Computed properties of PdCd2Cu2Au2 (Pmm2)

PdCd2Cu2Au2 was modelled from PdAu6 (P4/mmm) by replacing 66.7% of the Au by Cu in an ordered pattern, then making a 1 + 1 superlattice of Cu and Cd (100) planes.

The geometry is from r2SCAN (VASP, 500 eV cutoff) under symmetry constraints. Values from PBEsol (VASP) and the machine-learned potential PET-MAD-S 1.6 follow a separate relaxation.

Computing times, on virtual CPUs of a shared Intel Xeon server
Method | k-points | One run
r2SCAN (VASP) | 10×10×5 | not given
r2SCAN (GPAW) | 10×10×5 | 4.9 min on 8 CPUs
PBEsol (VASP) | 10×10×5 | not given
rSCAN (VASP) | 10×10×5 | not given
TASK (VASP) | 10×10×5 | not given
PET-MAD-S 1.6 | n/a | under 1 s on 1 CPU
One run is the wall time to compute the 7-atom cell from scratch, at fixed geometry with those k-points, plus any analysis of its bands, orbitals and charges, which differs between methods.

The density of states is a broadened average over interpolated bands, and can be 20% or more from the value at the Fermi level itself.

{"space_group": "Pmm2 (No. 25)", "abc_angstrom": [3.695, 4.054, 8.189], "angles": [90, 90, 90], "sites": [["Pd", "1a", 0, 0, 0.9904], ["Cd", "1a", 0, 0, 0.5162], ["Cu", "1d", 0.5, 0.5, 0.9856], ["Cu", "1c", 0.5, 0, 0.7678], ["Au", "1c", 0.5, 0, 0.25], ["Au", "1b", 0, 0.5, 0.7517], ["Cd", "1b", 0, 0.5, 0.2384]]}

Property | r2SCAN | PBEsol | PET-MAD-S 1.6
Formation energy (eV/atom) | −0.087 | −0.057 | −0.091
Volume per atom (Å³) | 17.52 | 17.05 | 17.49
Bulk modulus (GPa) | n/a | n/a | 101
Density of states within 0.4 eV of E_F (states/eV per atom) | 0.30 | 0.31 | n/a

It has no band gap in r2SCAN.

At 0 K, PET-MAD-S 1.6 finds a vibration that is very soft or unstable.